Relaxed structures: Ca2CoO3

In Ca2CoO3, every Ca atom was replaced by Sr or Ba. Each began in the structure of Ca2CoO3, and the atoms and the lattice relaxed within its symmetry.

Sr2CoO3 (Immm), spin-polarized, relaxed in r2SCAN (our DFT code):
{"group": "Immm", "cell": {"a": 3.561, "b": 3.875, "c": 12.471}, "sites": [["Co", "2a", 0, 0, 0], ["O", "2d", 0, 0.5, 0], ["O", "4i", 0, 0, 0.1523], ["Sr", "4i", 0, 0, 0.3546]]}

Sr2CoO3 (Immm), spin-polarized, relaxed in PBEsol (our DFT code):
{"group": "Immm", "cell": {"a": 3.577, "b": 3.713, "c": 12.487}, "sites": [["Co", "2a", 0, 0, 0], ["O", "2d", 0, 0.5, 0], ["O", "4i", 0, 0, 0.154], ["Sr", "4i", 0, 0, 0.3539]]}

Sr2CoO3 (Immm), spin-polarized, relaxed in BEEF-vdW (VASP):
{"group": "Immm", "cell": {"a": 3.607, "b": 3.94, "c": 12.639}, "sites": [["Co", "2a", 0, 0, 0], ["O", "2d", 0, 0.5, 0], ["O", "4i", 0, 0, 0.1527], ["Sr", "4i", 0, 0, 0.3551]]}

Sr2CoO3 (Immm), spin-polarized, relaxed in HSE06 (our DFT code):
{"group": "Immm", "cell": {"a": 3.552, "b": 3.872, "c": 12.437}, "sites": [["Co", "2a", 0, 0, 0], ["O", "2d", 0, 0.5, 0], ["O", "4i", 0, 0, 0.1516], ["Sr", "4i", 0, 0, 0.3546]]}

Ba2CoO3 (Immm), spin-polarized, relaxed in BEEF-vdW (VASP):
{"group": "Immm", "cell": {"a": 3.886, "b": 4.094, "c": 13.142}, "sites": [["Ba", "4i", 0, 0, 0.3569], ["Co", "2a", 0, 0, 0], ["O", "2d", 0, 0.5, 0], ["O", "4i", 0, 0, 0.1454]]}

Ba2CoO3 (Immm), spin-polarized, relaxed in HSE06 (our DFT code):
{"group": "Immm", "cell": {"a": 3.841, "b": 4.004, "c": 13.011}, "sites": [["Ba", "4i", 0, 0, 0.3562], ["Co", "2a", 0, 0, 0], ["O", "2d", 0, 0.5, 0], ["O", "4i", 0, 0, 0.1444]]}

Sr2CoO3 (Immm), held on the lattice of Ca2CoO3, spin-polarized, relaxed in r2SCAN (our DFT code):
{"group": "Immm", "cell": {"a": 3.289, "b": 3.659, "c": 12.18}, "sites": [["Co", "2a", 0, 0, 0], ["O", "2d", 0, 0.5, 0], ["O", "4i", 0, 0, 0.156], ["Sr", "4i", 0, 0, 0.3507]]}

Sr2CoO3 (Immm), held on the lattice of Ca2CoO3, spin-polarized, relaxed in PBEsol (our DFT code):
{"group": "Immm", "cell": {"a": 3.279, "b": 3.591, "c": 12.044}, "sites": [["Co", "2a", 0, 0, 0], ["O", "2d", 0, 0.5, 0], ["O", "4i", 0, 0, 0.1559], ["Sr", "4i", 0, 0, 0.352]]}

Sr2CoO3 (Immm), held on the lattice of Ca2CoO3, spin-polarized, relaxed in BEEF-vdW (VASP):
{"group": "Immm", "cell": {"a": 3.331, "b": 3.663, "c": 12.458}, "sites": [["Co", "2a", 0, 0, 0], ["O", "2d", 0, 0.5, 0], ["O", "4i", 0, 0, 0.1562], ["Sr", "4i", 0, 0, 0.3516]]}

Sr2CoO3 (Immm), held on the lattice of Ca2CoO3, spin-polarized, relaxed in HSE06 (our DFT code):
{"group": "Immm", "cell": {"a": 3.296, "b": 3.667, "c": 12.193}, "sites": [["Co", "2a", 0, 0, 0], ["O", "2d", 0, 0.5, 0], ["O", "4i", 0, 0, 0.1557], ["Sr", "4i", 0, 0, 0.3503]]}
